Computed properties of CdBe2S2Se (Imm2)

This crystal was built from HgZn2S2Se (Imm2; itself made from ZnS by substitution) by replacing Hg by Cd, then replacing Zn by Be.

Method
We optimised the atoms and lattice with plane-wave r2SCAN in our DFT code, keeping the symmetry. We then ran the hybrid HSE06 (VASP) on the result. For comparison we relaxed it with PBEsol (our DFT code).

Computing times, on virtual CPUs of a shared AMD EPYC server
Method | k-points | One run
r2SCAN (our DFT code) | 7×7×7 | 41 s on 1 CPU
PBEsol (our DFT code) | 7×7×7 | 32 s on 1 CPU
r2SCAN+D4 (our DFT code) | 7×7×7 | 27 s on 1 CPU
r2SCAN0 (our DFT code) | 4×4×4 | 60 s on 1 CPU
HSE06 (VASP) | 4×4×4 | not given
One run is the wall time to compute the 6-atom cell from scratch, at fixed geometry with those k-points, plus any analysis of its bands, orbitals and charges, which differs between methods.

The formation energy's elemental references include the S8 molecule.

Structure
The crystal is orthorhombic (Imm2). Its primitive cell in JSON:
{"lattice_angstrom": [[3.6496, 0.0, 0.0], [0.0, 0.0, 5.3232], [-1.8248, -5.6538, -2.6616]], "species": ["S", "S", "Be", "Be", "Se", "Cd"], "fractional": [[0.8091, 0.5317, 0.6182], [0.1909, 0.9135, 0.3818], [0.3215, 0.3267, 0.6431], [0.6785, 0.6837, 0.3569], [0.5, 0.3224, 0.0], [0.0, 0.9719, 0.0]]}

Properties
Property | Method and value
Band gap (eV) | r2SCAN gives 2.15, HSE06 gives 2.66, PBEsol gives 1.65
Formation energy (eV/atom) | r2SCAN gives −0.969, PBEsol gives −0.827
Volume per atom (Å³) | r2SCAN gives 18.31, PBEsol gives 17.88
Mean static permittivity | r2SCAN gives 8.9, PBEsol gives 9.2
Bulk modulus (GPa) | PBEsol gives 77
Harmonic-mean electron mass (m_e) | r2SCAN gives 0.460, PBEsol gives 0.436

In r2SCAN the gap is direct; the valence edge is mainly Se p. r2SCAN0 typically makes a semiconductor's gap 0.7 eV too wide. The hybrid r2SCAN0 in our DFT code disagrees on the band gap, giving 3.59 eV.

Stability
At 0 K, r2SCAN finds no imaginary vibration at the zone centre.